Computed properties of Mn5Au7 (C2/m)

This crystal was derived from V5Pd7 (C2/m) by replacing Pd by Au, then replacing V by Mn.

Method
r2SCAN: meta-GGA DFT (VASP), gave the structure
PBEsol: plane-wave DFT (VASP), relaxed for itself
PBEsol+SOC: plane-wave DFT (VASP), at the r2SCAN geometry
MACE-MPA-0: machine-learned potential, relaxed for itself

Computing times, on virtual CPUs of a shared Intel Xeon server
Method | k-points | One run
r2SCAN (VASP) | 8×8×3 | 5.5 min on 16 CPUs
PBEsol (VASP) | 8×8×3 | 3.1 min on 16 CPUs
PBEsol+SOC (VASP) | 8×8×3 | 6.1 min on 16 CPUs
TM (VASP) | 8×8×3 | 6.7 min on 16 CPUs
MACE-MPA-0 | n/a | under 1 s on 1 CPU
One run is the wall time to compute the 12-atom cell from scratch, at fixed geometry with those k-points, plus any analysis of its bands, orbitals and charges, which differs between methods.

The formation energy's elemental references include antiferromagnetic fcc Mn. The density of states is a broadened average over interpolated bands, and can be 20% or more from the value at the Fermi level itself. The spins were started parallel, and another order may lie lower.

Structure
{"space_group": "C2/m (No. 12)", "abc_angstrom": [8.848, 4.055, 11.537], "angles": [90, 104.82, 90], "sites": [["Mn", "2a", 0, 0, 0], ["Mn", "4i", 0.0252, 0, 0.7513], ["Mn", "4i", 0.3429, 0, 0.5837], ["Au", "2c", 0, 0, 0.5], ["Au", "4i", 0.3163, 0, 0.3412], ["Au", "4i", 0.326, 0, 0.0842], ["Au", "4i", 0.648, 0, 0.1727]]}

Stability
At 0 K, MACE-MPA-0 finds no imaginary vibration in a supercell of 48 atoms.

Properties
Property | r2SCAN | PBEsol | PBEsol+SOC | MACE-MPA-0
Formation energy (eV/atom) | −0.279 | 0.030 | n/a | −0.055
Spin moment per atom (μB) | 1.82 | 1.67 | 1.72 | n/a
Volume per atom (Å³) | 16.67 | 15.75 | n/a | 16.88
Bulk modulus (GPa) | n/a | n/a | n/a | 111
Density of states within 0.4 eV of E_F (states/eV per atom) | 0.39 | 0.61 | 0.60 | n/a

It has no band gap in r2SCAN, and the states at the Fermi level are mainly Mn d and Au d.